Relaxed structures: Ni2AuSn

In Ni2AuSn, every Au atom was replaced by Cu, Pd or Ag. Each began in the structure of Ni2AuSn, and the atoms and the lattice relaxed within its symmetry.

Ni2CuSn (Fm-3m), unstable to distortion according to a learned potential, relaxed in PBE:
{"group": "Fm-3m", "cell": {"a": 5.992}, "sites": [["Cu", "4a", 0, 0, 0], ["Ni", "8c", 0.25, 0.25, 0.25], ["Sn", "4b", 0, 0, 0.5]]}

Ni2PdSn (Fm-3m), held on the lattice of Ni2AuSn, relaxed in PBE:
{"group": "Fm-3m", "cell": {"a": 6.205}, "sites": [["Ni", "8c", 0.25, 0.25, 0.25], ["Pd", "4a", 0, 0, 0], ["Sn", "4b", 0, 0, 0.5]]}
